Relaxed structures: Si3N4

In Si3N4, a fraction x of the Si atoms was replaced by Ge. Every composition used one cell of 14 atoms with 6 of these sites, and the atoms and the lattice relaxed.

SiGe2N4 (Imma), relaxed in PBE (Quantum ESPRESSO):
{"group": "Imma", "cell": {"a": 5.737, "b": 5.766, "c": 8.14}, "sites": [["Ge", "4b", 0, 0, 0.5], ["Ge", "4e", 0, 0.25, 0.8778], ["N", "8h", 0, 0.0256, 0.2544], ["N", "8i", 0.2358, 0.25, 0.4836], ["Si", "4c", 0.25, 0.25, 0.25]]}

SiGe5N8 (R-3m), relaxed in PBE (Quantum ESPRESSO):
{"group": "R-3m", "cell": {"a": 5.819, "c": 14.231}, "sites": [["Ge", "6c", 0, 0, 0.1263], ["Ge", "9e", 0, 0.5, 0], ["N", "6c", 0, 0, 0.2591], ["N", "18h", 0.0285, 0.5142, 0.2492], ["Si", "3b", 0, 0, 0.5]]}
